Computed properties of YPtNiIn (P63mc)

This crystal was derived from YPtPdIn (P63mc) by replacing Pd by Ni.

Method
Structure relaxed by r2SCAN in the program VASP. Also run on that structure: the hybrid HSE06 (VASP). Relaxed separately: PBEsol (GPAW) and the machine-learned potential MACE-MPA-0.

Computing times, on virtual CPUs of a shared AMD EPYC server
Method | k-points | One run
r2SCAN (VASP) | 9×9×4 | not given
r2SCAN (GPAW) | 9×9×4 | 15 min on 8 CPUs
PBEsol (GPAW) | 9×9×4 | 2.5 min on 8 CPUs
TPSS (VASP) | 9×9×4 | not given
HSE06 (VASP) | 8×8×4 | not given
MN12-SX (VASP) | 8×8×4 | not given
MACE-MPA-0 | n/a | under 1 s on 1 CPU
PBEsol+DMFT (w2dynamics) | 10×10×4 | not given
One run is the wall time to compute the 8-atom cell from scratch, at fixed geometry with those k-points, plus any analysis of its bands, orbitals and charges, which differs between methods. HSE06 (VASP) takes its exact exchange from every second k-point along each axis. MN12-SX (VASP) takes its exact exchange from every second k-point along each axis. DMFT's k-points and times are for primitive cells, which can have fewer atoms, and one run covers its bands and all the iterations of its loop.

The properties listed below are for a state with no moment on Ni. HSE06 tends to make a metal's bands too wide and its moments too large, so a GGA is often nearer to measurement. The density of states is a broadened average over interpolated bands, and can be 20% or more from the value at the Fermi level itself.

Structure
The crystal is hexagonal (P63mc). Its primitive cell in extended XYZ format, in Å:
8
Lattice="4.4845 0 0 -2.2423 3.8837 0 0 0 8.7132" pbc="T T T"
Y 0 2.589 8.696
Y 2.242 1.295 4.339
Ni 0 2.589 2.896
Ni 2.242 1.295 7.252
In 0 0 2.232
In 0 0 6.588
Pt 0 2.589 5.7
Pt 2.242 1.295 1.343

Properties
Property | r2SCAN | HSE06 | PBEsol | MACE-MPA-0
Formation energy (eV/atom) | −0.765 | n/a | −0.705 | −0.689
Volume per atom (Å³) | 18.97 | n/a | 18.45 | 19.43
Bulk modulus (GPa) | n/a | n/a | n/a | 105
Density of states within 0.4 eV of E_F (states/eV per atom) | 0.58 | 0.48 | 0.60 | n/a

It has no band gap in r2SCAN. It has none in HSE06 or MN12-SX either. Dynamical mean-field theory (PBEsol+DMFT in w2dynamics; U = 8.5 eV and J = 0.93 eV on Ni d) describes the paramagnet at 600 K. Such results depend on U and J. The paramagnet is a Fermi liquid. It has a mass enhancement of 1.1 and no large unscreened d moment.

Stability
At 0 K, MACE-MPA-0 finds no imaginary vibration in a supercell of 64 atoms.